Relaxed structures: Hf3CN2

Biaxial strain was applied to Hf3CN2 in the (0001) plane. Positive strain is tensile. Indices refer to the conventional cell of the ordered crystal (P-3m1). On the cubic axes of the simpler crystal in which C and N aren't told apart, (0001) is of the type {111}. The atoms and the rest of the lattice relaxed, so that the only stress is the imposed one.

Hf3CN2 (P-3m1), -1.6% biaxial strain in the (0001) plane, relaxed in PBE (GPAW):
{"group": "P-3m1", "cell": {"a": 3.196, "c": 8.022}, "sites": [["C", "1b", 0, 0, 0.5], ["Hf", "1a", 0, 0, 0], ["Hf", "2d", "1/3", "2/3", 0.3361], ["N", "2d", "1/3", "2/3", 0.8382]]}

Hf3CN2 (P-3m1), -0.8% biaxial strain in the (0001) plane, relaxed in PBE (GPAW):
{"group": "P-3m1", "cell": {"a": 3.222, "c": 7.977}, "sites": [["C", "1b", 0, 0, 0.5], ["Hf", "1a", 0, 0, 0], ["Hf", "2d", "1/3", "2/3", 0.3361], ["N", "2d", "1/3", "2/3", 0.8385]]}

Hf3CN2 (P-3m1), +0.8% biaxial strain in the (0001) plane, relaxed in PBE (GPAW):
{"group": "P-3m1", "cell": {"a": 3.274, "c": 7.896}, "sites": [["C", "1b", 0, 0, 0.5], ["Hf", "1a", 0, 0, 0], ["Hf", "2d", "1/3", "2/3", 0.3362], ["N", "2d", "1/3", "2/3", 0.8391]]}

Hf3CN2 (P-3m1), +1.6% biaxial strain in the (0001) plane, relaxed in PBE (GPAW):
{"group": "P-3m1", "cell": {"a": 3.3, "c": 7.856}, "sites": [["C", "1b", 0, 0, 0.5], ["Hf", "1a", 0, 0, 0], ["Hf", "2d", "1/3", "2/3", 0.3364], ["N", "2d", "1/3", "2/3", 0.8395]]}

Hf3CN2 (P-3m1), +1.6% biaxial strain in the (0001) plane, other dimensions held, relaxed in PBE (GPAW):
{"group": "P-3m1", "cell": {"a": 3.3, "c": 7.935}, "sites": [["C", "1b", 0, 0, 0.5], ["Hf", "1a", 0, 0, 0], ["Hf", "2d", "1/3", "2/3", 0.3366], ["N", "2d", "1/3", "2/3", 0.8396]]}
